Relaxed structures: La2NiPtO6

One point defect at a time was put into La2NiPtO6: Pt-on-La antisite; H interstitial. The perfect cell has 30 atoms. Its lattice was held, and the atoms relaxed.

La2NiPtO6 (C2/m), spin-polarized, not the ground state, relaxed in HSE06:
{"group": "C2/m", "cell": {"a": 9.723, "b": 5.51, "c": 5.646, "beta": 125.43}, "sites": [["La", "4i", 0.2498, 0.5, 0.2379], ["Ni", "2a", 0, 0, 0], ["O", "4i", 0.2457, 0.5, 0.6525], ["O", "8j", 0.0555, 0.252, 0.8026], ["Pt", "2d", 0, 0.5, 0.5]]}

A neutral Pt-on-La antisite in La2NiPtO6 (C2/m), 30-atom cell, spin-polarized, not the ground state, relaxed in HSE06:
30
Lattice="-3.2833 0 4.5937 6.4393 0 4.6155 4.8613 8.2643 0.0109" pbc="T T T"
O 3.825 6.712 0.8
La 1.575 2.661 1.132
O 3.594 3.973 1.058
O 1.447 0 1.484
Pt 3.24 5.501 2.294
O 0.247 2.982 3.002
O 5.109 5.282 3.012
La 4.806 2.891 3.497
O 2.842 6.991 3.55
O 2.888 1.414 3.662
O 7.75 6.85 3.673
O 7.497 3.973 3.798
O 2.635 4.291 3.787
Pt -0.624 0 4.196
Ni 6.349 0 4.596
Ni 1.579 2.704 4.568
Ni 6.44 5.561 4.579
O 0.415 1.275 5.383
O 5.403 1.553 5.405
O 5.277 6.989 5.394
La 3.32 0 5.693
O 5.172 4.292 5.663
La 3.153 5.603 5.736
O 2.93 2.613 6.183
O 7.791 5.651 6.194
Pt 0.014 0 6.917
Pt 4.818 2.763 6.899
O 1.884 0 7.574
La 6.384 5.373 8.102
O 4.42 1.273 8.155

A neutral Pt-on-La antisite in La2NiPtO6 (C2/m), 30-atom cell, spin-polarized, not the ground state, relaxed in PBEsol:
30
Lattice="-3.2686 0 4.6127 6.3651 0 4.6021 4.8169 8.169 -0.0053" pbc="T T T"
O 3.813 6.632 0.749
O 3.561 3.876 1.033
La 1.542 2.561 1.135
O 1.275 0 1.658
Pt 3.209 5.43 2.272
O 0.266 2.96 3.024
O 5.083 5.209 3.018
La 4.758 2.859 3.471
O 2.814 6.923 3.532
O 2.823 1.429 3.681
O 7.64 6.74 3.675
O 7.395 3.917 3.81
O 2.578 4.252 3.815
Pt -0.572 0 4.15
Ni 6.316 0 4.609
Ni 1.557 2.686 4.565
Ni 6.373 5.483 4.56
O 0.435 1.263 5.357
O 5.361 1.537 5.356
O 5.252 6.906 5.352
O 5.11 4.293 5.641
La 3.258 0 5.704
La 3.091 5.608 5.742
O 7.674 5.608 6.149
O 2.857 2.561 6.154
Pt -0.054 0 6.935
Pt 4.758 2.739 6.879
O 1.859 0 7.604
O 4.362 1.246 8.139
La 6.306 5.31 8.078

A neutral Pt-on-La antisite in La2NiPtO6 (C2/m), 30-atom cell, spin-polarized, not the ground state, relaxed in r2SCAN:
30
Lattice="-3.291 0 4.6184 6.4231 0 4.618 4.857 8.2659 -0.0002" pbc="T T T"
O 3.826 6.721 0.786
La 1.57 2.664 1.142
O 3.61 3.962 1.05
O 1.423 0 1.471
Pt 3.232 5.504 2.295
O 0.253 2.974 3.035
O 5.11 5.291 3.034
La 4.8 2.887 3.492
O 2.812 6.997 3.559
O 2.857 1.43 3.673
O 7.714 6.835 3.672
O 7.469 3.981 3.802
O 2.612 4.285 3.802
Pt -0.619 0 4.198
Ni 6.333 0 4.616
Ni 1.568 2.708 4.578
Ni 6.425 5.558 4.578
O 0.431 1.282 5.394
O 5.392 1.544 5.405
O 5.288 6.983 5.394
La 3.285 0 5.708
O 5.176 4.304 5.668
La 3.137 5.602 5.761
O 2.898 2.624 6.177
O 7.755 5.642 6.177
Pt -0.007 0 6.947
Pt 4.798 2.762 6.913
O 1.875 0 7.624
La 6.366 5.379 8.11
O 4.378 1.269 8.177

A neutral H interstitial in La2NiPtO6 (C2/m), 30-atom cell, spin-polarized, not the ground state, relaxed in HSE06:
31
Lattice="-3.2833 0 4.5937 6.4393 0 4.6155 4.8613 8.2643 0.0109" pbc="T T T"
Ni 4.86 8.226 0.076
O 3.671 6.855 0.841
La 1.632 2.969 1.107
O 6.109 8.011 1.716
Pt 3.273 5.484 2.224
Pt 8.008 8.21 2.337
H 5.691 6.564 2.614
O 5.396 5.688 2.948
O 0.216 2.652 2.989
La 4.782 2.483 3.471
O 2.838 3.962 3.52
La -0.188 0.211 3.593
O 2.756 6.899 3.624
O 7.702 6.841 3.721
O 2.634 1.197 3.801
Ni 1.574 2.708 4.59
Ni 6.473 5.487 4.57
O 5.297 3.958 5.362
O 0.51 4.187 5.371
La 3.314 5.342 5.424
O 5.226 6.92 5.458
O 5.158 1.247 5.613
O 0.253 1.454 5.629
La 8.07 8.1 5.733
O 7.63 5.426 6.117
O 2.891 2.817 6.182
Pt 4.768 2.735 6.886
O 1.772 0.037 7.607
La 6.391 5.53 8.079
O 4.424 4.173 8.207
O 4.196 1.516 8.396

A neutral H interstitial in La2NiPtO6 (C2/m), 30-atom cell, spin-polarized, not the ground state, relaxed in PBEsol:
31
Lattice="-3.2686 0 4.6127 6.3651 0 4.6021 4.8169 8.169 -0.0053" pbc="T T T"
Ni 4.822 8.121 0.064
O 3.609 6.795 0.799
La 1.601 2.922 1.099
O 5.994 7.797 1.691
Pt 3.241 5.444 2.211
Pt 7.908 8.097 2.32
H 5.508 6.509 2.491
O 5.178 5.62 2.907
O 0.251 2.651 3.027
La 4.757 2.432 3.458
O 2.825 3.919 3.516
La -0.164 0.234 3.643
O 7.558 6.744 3.738
O 2.729 6.817 3.651
O 2.552 1.198 3.813
Ni 1.548 2.702 4.589
Ni 6.397 5.418 4.555
O 5.32 3.923 5.333
O 0.493 4.165 5.349
La 3.3 5.252 5.437
O 5.214 6.795 5.452
O 5.128 1.217 5.593
O 0.26 1.467 5.656
La 7.953 8.061 5.719
O 2.824 2.766 6.147
O 7.695 5.386 6.126
Pt 4.717 2.704 6.887
O 1.749 0.011 7.65
La 6.3 5.489 8.051
O 4.326 4.164 8.21
O 4.109 1.48 8.44

A neutral H interstitial in La2NiPtO6 (C2/m), 30-atom cell, spin-polarized, not the ground state, relaxed in r2SCAN:
31
Lattice="-3.291 0 4.6184 6.4231 0 4.618 4.857 8.2659 -0.0002" pbc="T T T"
Ni 4.855 8.232 0.057
O 3.679 6.864 0.831
La 1.629 2.957 1.117
O 6.087 8.002 1.681
Pt 3.263 5.488 2.224
Pt 7.996 8.209 2.322
H 5.669 6.528 2.641
O 0.225 2.672 3.022
O 5.364 5.652 2.971
La 4.783 2.497 3.465
O 2.81 3.956 3.521
La -0.185 0.215 3.595
O 2.726 6.913 3.629
O 7.657 6.835 3.723
O 2.608 1.208 3.805
Ni 1.564 2.711 4.597
Ni 6.452 5.484 4.587
O 5.293 3.979 5.369
O 0.523 4.19 5.385
La 3.281 5.35 5.431
O 5.227 6.909 5.454
O 5.164 1.248 5.617
O 0.267 1.463 5.644
La 8.041 8.118 5.74
O 7.626 5.44 6.111
O 2.864 2.801 6.172
Pt 4.749 2.741 6.904
O 1.767 0.031 7.654
La 6.366 5.533 8.086
O 4.381 4.18 8.248
O 4.163 1.508 8.427
